Relaxed structures: ZrCuSiAs

The amount of Ga in ZrCuSiAs was varied, by putting it in place of one Si atom in cells of 32 and 16 atoms. In each cell the atoms and the lattice relaxed.

Ga substituting for Si in ZrCuSiAs (P4/nmm), 12.5% Ga, relaxed in PBEsol (VASP):
{"group": "I-4m2", "cell": {"a": 7.299, "c": 18.966}, "sites": [["As", "8i", 0, 0.2489, 0.3387], ["As", "8i", 0, 0.2492, 0.8402], ["Cu", "2c", 0, 0.5, 0.25], ["Cu", "2d", 0, 0.5, 0.75], ["Cu", "4e", 0, 0, 0.2493], ["Cu", "8h", 0.249, 0.251, 0.75], ["Ga", "2a", 0, 0, 0], ["Si", "2b", 0, 0, 0.5], ["Si", "4f", 0, 0.5, 0.0003], ["Si", "8g", 0.2489, 0.2489, 0.5], ["Zr", "8i", 0, 0.2501, 0.6126], ["Zr", "8i", 0, 0.2533, 0.1137]]}

Ga substituting for Si in ZrCuSiAs (P4/nmm), 25% Ga, relaxed in PBEsol (VASP):
{"group": "I-42m", "cell": {"a": 5.171, "c": 18.954}, "sites": [["As", "8i", 0.247, 0.247, 0.8396], ["Cu", "4d", 0, 0.5, 0.25], ["Cu", "4e", 0, 0, 0.2506], ["Ga", "2a", 0, 0, 0], ["Si", "2b", 0, 0, 0.5], ["Si", "4c", 0, 0.5, 0], ["Zr", "8i", 0.2459, 0.2459, 0.6141]]}
